Relaxed structures: PdAuCuIn

In PdAuCuIn, every Cu atom was replaced by Ni or Ag. Each began in the structure of PdAuCuIn, and the atoms and the lattice relaxed within its symmetry.

PdAuCuIn (Pmmm), relaxed in MS-B86bl (VASP):
{"group": "Pmmm", "cell": {"a": 3.833, "b": 3.992, "c": 4.137}, "sites": [["Au", "1d", 0.5, 0, 0.5], ["Cu", "1g", 0, 0.5, 0.5], ["In", "1f", 0.5, 0.5, 0], ["Pd", "1a", 0, 0, 0]]}

PdAuCuIn (Pmmm), relaxed in TPSS (VASP):
{"group": "Pmmm", "cell": {"a": 3.84, "b": 4.0, "c": 4.166}, "sites": [["Au", "1d", 0.5, 0, 0.5], ["Cu", "1g", 0, 0.5, 0.5], ["In", "1f", 0.5, 0.5, 0], ["Pd", "1a", 0, 0, 0]]}

PdAuCuIn (Pmmm), relaxed in BLYP (SIESTA):
{"group": "Pmmm", "cell": {"a": 4.018, "b": 4.051, "c": 4.405}, "sites": [["Au", "1d", 0.5, 0, 0.5], ["Cu", "1g", 0, 0.5, 0.5], ["In", "1f", 0.5, 0.5, 0], ["Pd", "1a", 0, 0, 0]]}

PdAuNiIn (Pmmm), relaxed in MS-B86bl (VASP):
{"group": "Pmmm", "cell": {"a": 3.784, "b": 4.009, "c": 4.071}, "sites": [["Au", "1d", 0.5, 0, 0.5], ["In", "1f", 0.5, 0.5, 0], ["Ni", "1g", 0, 0.5, 0.5], ["Pd", "1a", 0, 0, 0]]}

PdAuNiIn (Pmmm), relaxed in TPSS (VASP):
{"group": "Pmmm", "cell": {"a": 3.78, "b": 4.026, "c": 4.097}, "sites": [["Au", "1d", 0.5, 0, 0.5], ["In", "1f", 0.5, 0.5, 0], ["Ni", "1g", 0, 0.5, 0.5], ["Pd", "1a", 0, 0, 0]]}

PdAuNiIn (Pmmm), relaxed in BLYP (SIESTA):
{"group": "Pmmm", "cell": {"a": 3.862, "b": 4.202, "c": 4.265}, "sites": [["Au", "1d", 0.5, 0, 0.5], ["In", "1f", 0.5, 0.5, 0], ["Ni", "1g", 0, 0.5, 0.5], ["Pd", "1a", 0, 0, 0]]}

PdAuAgIn (Pmmm), relaxed in MS-B86bl (VASP):
{"group": "Pmmm", "cell": {"a": 4.002, "b": 4.065, "c": 4.229}, "sites": [["Ag", "1d", 0.5, 0, 0.5], ["Au", "1g", 0, 0.5, 0.5], ["In", "1f", 0.5, 0.5, 0], ["Pd", "1a", 0, 0, 0]]}

PdAuAgIn (Pmmm), relaxed in TPSS (VASP):
{"group": "Pmmm", "cell": {"a": 3.976, "b": 4.091, "c": 4.267}, "sites": [["Ag", "1d", 0.5, 0, 0.5], ["Au", "1g", 0, 0.5, 0.5], ["In", "1f", 0.5, 0.5, 0], ["Pd", "1a", 0, 0, 0]]}

PdAuAgIn (Pmmm), relaxed in BLYP (SIESTA) (doubtful: it relaxed to a cell whose proportions differ from the given one's by over 8%):
{"group": "Pmmm", "cell": {"a": 3.81, "b": 4.465, "c": 4.635}, "sites": [["Ag", "1d", 0.5, 0, 0.5], ["Au", "1g", 0, 0.5, 0.5], ["In", "1f", 0.5, 0.5, 0], ["Pd", "1a", 0, 0, 0]]}

PdAuAgIn (Pmmm), held on the lattice of PdAuCuIn, relaxed in r2SCAN (our DFT code):
{"group": "Pmmm", "cell": {"a": 3.863, "b": 3.961, "c": 4.187}, "sites": [["Ag", "1g", 0, 0.5, 0.5], ["Au", "1d", 0.5, 0, 0.5], ["In", "1f", 0.5, 0.5, 0], ["Pd", "1a", 0, 0, 0]]}

PdAuAgIn (Pmmm), held on the lattice of PdAuCuIn, relaxed in PBEsol (our DFT code):
{"group": "Pmmm", "cell": {"a": 3.812, "b": 3.977, "c": 4.136}, "sites": [["Ag", "1g", 0, 0.5, 0.5], ["Au", "1d", 0.5, 0, 0.5], ["In", "1f", 0.5, 0.5, 0], ["Pd", "1a", 0, 0, 0]]}

PdAuAgIn (Pmmm), held on the lattice of PdAuCuIn, relaxed in MS-B86bl (VASP):
{"group": "Pmmm", "cell": {"a": 3.833, "b": 3.992, "c": 4.137}, "sites": [["Ag", "1g", 0, 0.5, 0.5], ["Au", "1d", 0.5, 0, 0.5], ["In", "1f", 0.5, 0.5, 0], ["Pd", "1a", 0, 0, 0]]}

PdAuAgIn (Pmmm), held on the lattice of PdAuCuIn, relaxed in TPSS (VASP):
{"group": "Pmmm", "cell": {"a": 3.84, "b": 4.0, "c": 4.167}, "sites": [["Ag", "1g", 0, 0.5, 0.5], ["Au", "1d", 0.5, 0, 0.5], ["In", "1f", 0.5, 0.5, 0], ["Pd", "1a", 0, 0, 0]]}

PdAuAgIn (Pmmm), held on the lattice of PdAuCuIn, relaxed in BLYP (SIESTA):
{"group": "Pmmm", "cell": {"a": 4.018, "b": 4.051, "c": 4.405}, "sites": [["Ag", "1g", 0, 0.5, 0.5], ["Au", "1d", 0.5, 0, 0.5], ["In", "1f", 0.5, 0.5, 0], ["Pd", "1a", 0, 0, 0]]}
